Relaxed structures: CrTa2NbC4

In CrTa2NbC4, one Nb atom in 4 was replaced by Sn or W. All runs used one cell of 32 atoms, in which the atoms and the lattice relaxed.

CrTa2NbC4 (R3m), spin-polarized, relaxed in HSE06:
{"group": "R3m", "cell": {"a": 3.133, "c": 29.956}, "sites": [["C", "3a", 0, 0, 0.1226], ["C", "3a", 0, 0, 0.378], ["C", "3a", 0, 0, 0.6263], ["C", "3a", 0, 0, 0.8735], ["Cr", "3a", 0, 0, 0.7496], ["Nb", "3a", 0, 0, 0.0033], ["Ta", "3a", 0, 0, 0.2503], ["Ta", "3a", 0, 0, 0.4964]]}

CrTa2NbC4 (R3m), spin-polarized, relaxed in HSE12s:
{"group": "R3m", "cell": {"a": 3.129, "c": 30.069}, "sites": [["C", "3a", 0, 0, 0.1263], ["C", "3a", 0, 0, 0.3739], ["C", "3a", 0, 0, 0.6229], ["C", "3a", 0, 0, 0.8766], ["Cr", "3a", 0, 0, 0.2503], ["Nb", "3a", 0, 0, 0.9973], ["Ta", "3a", 0, 0, 0.503], ["Ta", "3a", 0, 0, 0.7497]]}

Sn substituting for Nb in CrTa2NbC4 (R3m), 1 in 4, spin-polarized, relaxed in r2SCAN:
{"group": "R3m", "cell": {"a": 6.299, "c": 30.198}, "sites": [["C", "3a", 0, 0, 0.1268], ["C", "3a", 0, 0, 0.3743], ["C", "3a", 0, 0, 0.6214], ["C", "3a", 0, 0, 0.8782], ["C", "9b", 0.0004, 0.5002, 0.8776], ["C", "9b", 0.0028, 0.5014, 0.3753], ["C", "9b", 0.1669, 0.3338, 0.4603], ["C", "9b", 0.1687, 0.3374, 0.9545], ["Cr", "3a", 0, 0, 0.2486], ["Cr", "9b", 0.0063, 0.5032, 0.2491], ["Nb", "9b", 0.0032, 0.5016, 0.9959], ["Sn", "3a", 0, 0, 0.9956], ["Ta", "3a", 0, 0, 0.5022], ["Ta", "3a", 0, 0, 0.7514], ["Ta", "9b", 0.0008, 0.5004, 0.5037], ["Ta", "9b", 0.1676, 0.3352, 0.0841]]}

Sn substituting for Nb in CrTa2NbC4 (R3m), 1 in 4, spin-polarized, relaxed in PBEsol (doubtful: this method may have relaxed the cell to another structure than the given one):
{"group": "R3m", "cell": {"a": 6.223, "c": 29.905}, "sites": [["C", "3a", 0, 0, 0.1275], ["C", "3a", 0, 0, 0.3737], ["C", "3a", 0, 0, 0.6213], ["C", "3a", 0, 0, 0.8823], ["C", "9b", 0.001, 0.5005, 0.3745], ["C", "9b", 0.0012, 0.5006, 0.8791], ["C", "9b", 0.1681, 0.3362, 0.4609], ["C", "9b", 0.1691, 0.3383, 0.9515], ["Cr", "3a", 0, 0, 0.2528], ["Cr", "9b", 0.0383, 0.5191, 0.2468], ["Nb", "9b", 0.0023, 0.5012, 0.9972], ["Sn", "3a", 0, 0, 0.9926], ["Ta", "3a", 0, 0, 0.502], ["Ta", "3a", 0, 0, 0.7514], ["Ta", "9b", 0.1667, 0.3333, 0.8385], ["Ta", "9b", 0.1675, 0.335, 0.0836]]}

Sn substituting for Nb in CrTa2NbC4 (R3m), 1 in 4, spin-polarized, relaxed in HSE06:
{"group": "R3m", "cell": {"a": 6.28, "c": 30.188}, "sites": [["C", "3a", 0, 0, 0.1224], ["C", "3a", 0, 0, 0.3777], ["C", "3a", 0, 0, 0.6258], ["C", "3a", 0, 0, 0.8734], ["C", "9b", 0.0004, 0.5002, 0.8732], ["C", "9b", 0.0054, 0.5027, 0.3781], ["C", "9b", 0.1669, 0.3337, 0.4564], ["C", "9b", 0.1684, 0.3369, 0.9581], ["Cr", "3a", 0, 0, 0.7513], ["Cr", "9b", 0.169, 0.338, 0.0838], ["Nb", "9b", 0.1684, 0.3368, 0.337], ["Sn", "3a", 0, 0, 0.0046], ["Ta", "3a", 0, 0, 0.2486], ["Ta", "3a", 0, 0, 0.4981], ["Ta", "9b", 0.0021, 0.501, 0.2495], ["Ta", "9b", 0.1671, 0.3341, 0.8298]]}

Sn substituting for Nb in CrTa2NbC4 (R3m), 1 in 4, spin-polarized, relaxed in HSE12s:
{"group": "R3m", "cell": {"a": 6.272, "c": 30.291}, "sites": [["C", "3a", 0, 0, 0.1265], ["C", "3a", 0, 0, 0.3744], ["C", "3a", 0, 0, 0.6231], ["C", "3a", 0, 0, 0.8769], ["C", "9b", 0.0003, 0.5001, 0.8762], ["C", "9b", 0.0031, 0.5015, 0.3753], ["C", "9b", 0.1669, 0.3338, 0.4599], ["C", "9b", 0.17, 0.3399, 0.9559], ["Cr", "3a", 0, 0, 0.2488], ["Cr", "9b", 0.0038, 0.5019, 0.2497], ["Nb", "9b", 0.003, 0.5015, 0.9971], ["Sn", "3a", 0, 0, 0.9951], ["Ta", "3a", 0, 0, 0.5014], ["Ta", "3a", 0, 0, 0.7514], ["Ta", "9b", 0.0006, 0.5003, 0.503], ["Ta", "9b", 0.1676, 0.3352, 0.0838]]}

W substituting for Nb in CrTa2NbC4 (R3m), 1 in 4, spin-polarized, relaxed in r2SCAN:
{"group": "R3m", "cell": {"a": 6.269, "c": 29.937}, "sites": [["C", "3a", 0, 0, 0.122], ["C", "3a", 0, 0, 0.379], ["C", "3a", 0, 0, 0.6263], ["C", "3a", 0, 0, 0.8735], ["C", "9b", 0.0004, 0.5002, 0.8735], ["C", "9b", 0.0028, 0.5014, 0.6266], ["C", "9b", 0.1669, 0.3337, 0.4552], ["C", "9b", 0.1696, 0.3392, 0.7116], ["Cr", "3a", 0, 0, 0.7498], ["Cr", "9b", 0.0015, 0.5008, 0.7493], ["Nb", "9b", 0.0004, 0.5002, 0.0036], ["Ta", "3a", 0, 0, 0.2505], ["Ta", "3a", 0, 0, 0.4962], ["Ta", "9b", 0.0001, 0.5, 0.4963], ["Ta", "9b", 0.1668, 0.3337, 0.5838], ["W", "3a", 0, 0, 0.0032]]}

W substituting for Nb in CrTa2NbC4 (R3m), 1 in 4, spin-polarized, relaxed in PBEsol:
{"group": "R3m", "cell": {"a": 6.216, "c": 29.568}, "sites": [["C", "3a", 0, 0, 0.1269], ["C", "3a", 0, 0, 0.3731], ["C", "3a", 0, 0, 0.6192], ["C", "3a", 0, 0, 0.8797], ["C", "9b", 0, 0.5, 0.1269], ["C", "9b", 0.0008, 0.5004, 0.8802], ["C", "9b", 0.0054, 0.5027, 0.6201], ["C", "9b", 0.1678, 0.3357, 0.7061], ["Cr", "3a", 0, 0, 0.2483], ["Cr", "9b", 0.1691, 0.3383, 0.5846], ["Nb", "9b", 0.0005, 0.5003, 0.9955], ["Ta", "3a", 0, 0, 0.505], ["Ta", "3a", 0, 0, 0.7492], ["Ta", "9b", 0.0003, 0.5001, 0.5041], ["Ta", "9b", 0.1667, 0.3335, 0.0832], ["W", "3a", 0, 0, 0.9968]]}

W substituting for Nb in CrTa2NbC4 (R3m), 1 in 4, spin-polarized, relaxed in HSE06:
{"group": "R3m", "cell": {"a": 6.253, "c": 29.915}, "sites": [["C", "3a", 0, 0, 0.1264], ["C", "3a", 0, 0, 0.3735], ["C", "3a", 0, 0, 0.6219], ["C", "3a", 0, 0, 0.8775], ["C", "9b", 0.0004, 0.5002, 0.8775], ["C", "9b", 0.0053, 0.5027, 0.6226], ["C", "9b", 0.1669, 0.3338, 0.4597], ["C", "9b", 0.1674, 0.3349, 0.7066], ["Cr", "3a", 0, 0, 0.2503], ["Cr", "9b", 0.167, 0.334, 0.5839], ["Nb", "9b", 0.0004, 0.5002, 0.9966], ["Ta", "3a", 0, 0, 0.5038], ["Ta", "3a", 0, 0, 0.7486], ["Ta", "9b", 0.0004, 0.5002, 0.7494], ["Ta", "9b", 0.1667, 0.3334, 0.8367], ["W", "3a", 0, 0, 0.9991]]}

W substituting for Nb in CrTa2NbC4 (R3m), 1 in 4, spin-polarized, relaxed in HSE12s:
{"group": "R3m", "cell": {"a": 6.246, "c": 30.024}, "sites": [["C", "3a", 0, 0, 0.1261], ["C", "3a", 0, 0, 0.3736], ["C", "3a", 0, 0, 0.6227], ["C", "3a", 0, 0, 0.8768], ["C", "9b", 0.0005, 0.5003, 0.8767], ["C", "9b", 0.0054, 0.5027, 0.6235], ["C", "9b", 0.1668, 0.3337, 0.4595], ["C", "9b", 0.1673, 0.3345, 0.7068], ["Cr", "3a", 0, 0, 0.2501], ["Cr", "9b", 0.1669, 0.3339, 0.5838], ["Nb", "9b", 0.0007, 0.5004, 0.9971], ["Ta", "3a", 0, 0, 0.5033], ["Ta", "3a", 0, 0, 0.7483], ["Ta", "9b", 0, 0.5, 0.5028], ["Ta", "9b", 0.0004, 0.5002, 0.7494], ["W", "3a", 0, 0, 0.0001]]}
